Computed properties of Al4B4N7As (Pmm2)

The starting structure is that of BN (P6_3/mmc), with 1/8 of the N replaced by As and 1/2 of the B replaced by Al in one ordered arrangement.

How was it computed?
Structure relaxed by r2SCAN+D3(BJ) in the program VASP. Also run on that structure: the hybrid HSE06@PBE (GPAW). Relaxed separately: rev-vdW-DF2 (VASP).

Computing times, on virtual CPUs of a shared Intel Xeon server
Method | k-points | One run
r2SCAN+D3(BJ) (VASP) | 10×2×6 | not given
rev-vdW-DF2 (VASP) | 10×2×6 | not given
r2SCAN+rVV10 (VASP) | 10×2×6 | not given
HSE06@PBE (GPAW) | 6×1×3 | 1.8 min on 4 CPUs
One run is the wall time to compute the 16-atom cell from scratch, at fixed geometry with those k-points, plus any analysis of its bands, orbitals and charges, which differs between methods.

A machine-learned potential finds that this structure, once disturbed, distorts and gains at least 274 meV per atom.

Where are the atoms?
Orthorhombic, Pmm2 (No. 25), with a = 2.889 Å, b = 13.403 Å, c = 5.151 Å
B 1b (0, 1/2, 0.669), 2h (1/2, 0.2574, 0.545), 1d (1/2, 1/2, 0.273)
N 2h (1/2, 0.2567, 0.263), 1c (1/2, 0, 0.002), 1d (1/2, 1/2, 0.551), 2g (0, 0.2590, 0.691), 1a (0, 0, 0.503)
Al 1a (0, 0, 0.176), 2g (0, 0.2607, 0.055), 1c (1/2, 0, 0.673)
As 1b (0, 1/2, 0.047)

Al has 3 N at 1.69 to 1.88 Å.

What does the calculation predict?
Property | r2SCAN+D3(BJ) | HSE06@PBE | rev-vdW-DF2
Band gap (eV) | 1.58 | 2.16 | 1.25
Formation energy (eV/atom) | −0.686 | n/a | −0.616
Volume per atom (Å³) | 12.47 | n/a | 12.59
Harmonic-mean electron mass (m_e) | n/a | n/a | 1.435
Harmonic-mean hole mass (m_e) | 0.38 | n/a | 0.40

In r2SCAN+D3(BJ) the valence edge is mainly B p and As p; the conduction edge is mainly B p.